Relaxed structures: MgTiO3

Biaxial strain was applied to MgTiO3 in the (001) plane. Positive strain is tensile. Indices refer to the conventional cell of the ordered crystal (C2/m). The atoms and the rest of the lattice relaxed, so that the only stress is the imposed one.

MgTiO3 (C2/m), +1% biaxial strain in the (001) plane, relaxed in r2SCAN (VASP):
{"group": "C2/m", "cell": {"a": 11.271, "b": 2.979, "c": 6.518, "beta": 105.26}, "sites": [["Mg", "4i", 0.138, 0, 0.8272], ["O", "4i", 0.0184, 0.5, 0.7877], ["O", "4i", 0.1553, 0, 0.52], ["O", "4i", 0.2015, 0, 0.152], ["Ti", "4i", 0.1421, 0.5, 0.3217]]}

MgTiO3 (C2/m), +1% biaxial strain in the (001) plane, relaxed in PBEsol (VASP):
{"group": "C2/m", "cell": {"a": 11.276, "b": 2.968, "c": 6.521, "beta": 105.11}, "sites": [["Mg", "4i", 0.138, 0, 0.8279], ["O", "4i", 0.017, 0.5, 0.7881], ["O", "4i", 0.1552, 0, 0.5194], ["O", "4i", 0.2027, 0, 0.1532], ["Ti", "4i", 0.1428, 0.5, 0.3223]]}

MgTiO3 (C2/m), +2% biaxial strain in the (001) plane, relaxed in r2SCAN (VASP):
{"group": "C2/m", "cell": {"a": 11.383, "b": 3.008, "c": 6.481, "beta": 105.78}, "sites": [["Mg", "4i", 0.1356, 0, 0.8245], ["O", "4i", 0.0177, 0.5, 0.7848], ["O", "4i", 0.1569, 0, 0.5206], ["O", "4i", 0.1993, 0, 0.1503], ["Ti", "4i", 0.1427, 0.5, 0.3204]]}

MgTiO3 (C2/m), +2% biaxial strain in the (001) plane, relaxed in PBEsol (VASP):
{"group": "C2/m", "cell": {"a": 11.387, "b": 2.997, "c": 6.484, "beta": 105.69}, "sites": [["Mg", "4i", 0.1359, 0, 0.8251], ["O", "4i", 0.0165, 0.5, 0.7854], ["O", "4i", 0.1567, 0, 0.5196], ["O", "4i", 0.2007, 0, 0.1516], ["Ti", "4i", 0.1433, 0.5, 0.3208]]}

MgTiO3 (C2/m), +3% biaxial strain in the (001) plane, relaxed in r2SCAN (VASP):
{"group": "C2/m", "cell": {"a": 11.494, "b": 3.038, "c": 6.438, "beta": 106.19}, "sites": [["Mg", "4i", 0.1318, 0, 0.8213], ["O", "4i", 0.0164, 0.5, 0.7814], ["O", "4i", 0.1588, 0, 0.5221], ["O", "4i", 0.1963, 0, 0.148], ["Ti", "4i", 0.1437, 0.5, 0.319]]}

MgTiO3 (C2/m), +3% biaxial strain in the (001) plane, other dimensions held, relaxed in r2SCAN (VASP):
{"group": "C2/m", "cell": {"a": 11.494, "b": 3.038, "c": 6.57, "beta": 105.13}, "sites": [["Mg", "4i", 0.1332, 0, 0.825], ["O", "4i", 0.0155, 0.5, 0.7806], ["O", "4i", 0.158, 0, 0.5216], ["O", "4i", 0.1975, 0, 0.1507], ["Ti", "4i", 0.1435, 0.5, 0.3231]]}

MgTiO3 (C2/m), +3% biaxial strain in the (001) plane, other dimensions held, relaxed in PBEsol (VASP):
{"group": "C2/m", "cell": {"a": 11.499, "b": 3.026, "c": 6.568, "beta": 104.89}, "sites": [["Mg", "4i", 0.1339, 0, 0.8262], ["O", "4i", 0.0143, 0.5, 0.7811], ["O", "4i", 0.1577, 0, 0.5205], ["O", "4i", 0.1992, 0, 0.1522], ["Ti", "4i", 0.1439, 0.5, 0.3238]]}
